Relaxed structures: MoPt6Ni5

Films of MoPt6Ni5 with (001) faces were cut to different thicknesses. Each has the bulk's composition, and bare surfaces. Indices refer to the conventional cell of the ordered crystal (Immm). On the tetragonal axes of the simpler crystal in which Ni and Mo aren't told apart, (001) is of the type {110}. The in-plane lattice was held at the bulk's, and all atoms relaxed.

MoPt6Ni5 (Immm), spin-polarized, relaxed in r2SCAN (doubtful):
{"group": "Immm", "cell": {"a": 3.82, "b": 7.313, "c": 11.531}, "sites": [["Mo", "2a", 0, 0, 0], ["Ni", "2d", 0, 0.5, 0], ["Ni", "4i", 0, 0, 0.3327], ["Ni", "4j", 0, 0.5, 0.3406], ["Pt", "4h", 0, 0.2448, 0.5], ["Pt", "8l", 0, 0.2533, 0.168]]}

The (001) surface of MoPt6Ni5 (Immm), 5.7 Å film, spin-polarized, relaxed in PBEsol:
12
Lattice="3.7988 0 0 0 7.276 0 0 0 16.8398" pbc="T T F"
Ni 0 0 6.639
Pt 1.899 1.766 6.555
Ni 0 3.638 6.645
Pt 1.899 5.51 6.555
Ni 1.899 0 8.42
Pt 0 1.791 8.42
Mo 1.899 3.638 8.42
Pt 0 5.485 8.42
Ni 0 0 10.201
Ni 0 3.638 10.195
Pt 1.899 1.766 10.285
Pt 1.899 5.51 10.285

The (001) surface of MoPt6Ni5 (Immm), 5.7 Å film, spin-polarized, relaxed in r2SCAN (doubtful):
12
Lattice="3.8204 0 0 0 7.3131 0 0 0 16.8398" pbc="T T F"
Pt 1.91 1.771 6.54
Pt 1.91 5.543 6.54
Ni 0 0 6.6
Ni 0 3.657 6.628
Ni 1.91 0 8.42
Pt 0 1.806 8.42
Mo 1.91 3.657 8.42
Pt 0 5.508 8.42
Ni 0 0 10.24
Ni 0 3.657 10.211
Pt 1.91 1.771 10.3
Pt 1.91 5.543 10.3

The (001) surface of MoPt6Ni5 (Immm), 11.4 Å film, spin-polarized, relaxed in PBEsol:
24
Lattice="3.7988 0 0 0 7.276 0 0 0 22.5481" pbc="T T F"
Pt 1.899 1.731 6.555
Ni 0 3.638 6.64
Pt 1.899 5.545 6.555
Ni 0 0 6.656
Mo 1.899 3.638 8.329
Pt 0 1.79 8.434
Pt 0 5.486 8.434
Ni 1.899 0 8.466
Ni 0 0 10.34
Pt 1.899 1.815 10.34
Ni 0 3.638 10.253
Pt 1.899 5.461 10.34
Pt 0 1.823 12.208
Ni 1.899 3.638 12.208
Pt 0 5.453 12.208
Ni 1.899 0 12.295
Pt 1.899 1.848 14.114
Ni 0 3.638 14.082
Pt 1.899 5.428 14.114
Mo 0 0 14.219
Ni 1.899 0 15.909
Ni 1.899 3.638 15.892
Pt 0 1.907 15.993
Pt 0 5.369 15.993

The (001) surface of MoPt6Ni5 (Immm), 11.4 Å film, spin-polarized, relaxed in r2SCAN (doubtful):
24
Lattice="3.8204 0 0 0 7.3131 0 0 0 22.5481" pbc="T T F"
Pt 1.91 1.732 6.511
Pt 1.91 5.582 6.511
Ni 0 0 6.617
Ni 0 3.657 6.599
Mo 1.91 3.657 8.265
Ni 1.91 0 8.445
Pt 0 1.798 8.406
Pt 0 5.515 8.406
Ni 0 0 10.315
Pt 1.91 1.847 10.331
Ni 0 3.657 10.263
Pt 1.91 5.466 10.331
Pt 0 1.81 12.217
Ni 1.91 3.657 12.233
Pt 0 5.504 12.217
Ni 1.91 0 12.286
Pt 1.91 1.859 14.142
Ni 0 3.657 14.103
Pt 1.91 5.455 14.142
Mo 0 0 14.283
Ni 1.91 0 15.949
Ni 1.91 3.657 15.931
Pt 0 1.925 16.037
Pt 0 5.388 16.037

The (001) surface of MoPt6Ni5 (Immm), 17.1 Å film, spin-polarized, relaxed in PBEsol:
36
Lattice="3.7988 0 0 0 7.276 0 0 0 28.2564" pbc="T T F"
Pt 1.899 1.729 6.556
Ni 0 3.638 6.638
Pt 1.899 5.547 6.556
Ni 0 0 6.655
Mo 1.899 3.638 8.328
Pt 0 1.789 8.434
Pt 0 5.487 8.434
Ni 1.899 0 8.471
Ni 0 0 10.346
Pt 1.899 1.816 10.336
Ni 0 3.638 10.25
Pt 1.899 5.46 10.336
Pt 0 1.842 12.209
Ni 1.899 3.638 12.213
Pt 0 5.434 12.209
Ni 1.899 0 12.302
Mo 0 0 14.128
Pt 1.899 1.86 14.128
Ni 0 3.638 14.128
Pt 1.899 5.416 14.128
Ni 1.899 0 15.955
Pt 0 1.842 16.047
Ni 1.899 3.638 16.043
Pt 0 5.434 16.047
Ni 0 0 17.91
Pt 1.899 1.816 17.92
Pt 1.899 5.46 17.92
Ni 0 3.638 18.006
Ni 1.899 0 19.786
Pt 0 1.789 19.823
Pt 0 5.487 19.823
Mo 1.899 3.638 19.929
Ni 0 0 21.602
Ni 0 3.638 21.618
Pt 1.899 1.729 21.7
Pt 1.899 5.547 21.7

The (001) surface of MoPt6Ni5 (Immm), 17.1 Å film, spin-polarized, relaxed in r2SCAN (doubtful):
36
Lattice="3.8204 0 0 0 7.3131 0 0 0 28.2564" pbc="T T F"
Pt 1.91 1.729 6.479
Pt 1.91 5.585 6.479
Ni 0 0 6.576
Ni 0 3.657 6.568
Mo 1.91 3.657 8.231
Ni 1.91 0 8.417
Pt 0 1.795 8.376
Pt 0 5.518 8.376
Ni 0 3.657 10.22
Ni 0 0 10.299
Pt 1.91 1.847 10.299
Pt 1.91 5.466 10.299
Pt 0 1.841 12.187
Ni 1.91 3.657 12.227
Pt 0 5.472 12.187
Ni 1.91 0 12.273
Mo 0 0 14.128
Pt 1.91 1.862 14.128
Ni 0 3.657 14.128
Pt 1.91 5.451 14.128
Ni 1.91 0 15.983
Ni 1.91 3.657 16.03
Pt 0 1.841 16.069
Pt 0 5.472 16.069
Ni 0 0 17.958
Pt 1.91 1.847 17.958
Ni 0 3.657 18.036
Pt 1.91 5.466 17.958
Ni 1.91 0 19.84
Pt 0 1.795 19.88
Pt 0 5.518 19.88
Mo 1.91 3.657 20.026
Ni 0 0 21.681
Ni 0 3.657 21.688
Pt 1.91 1.729 21.778
Pt 1.91 5.585 21.778
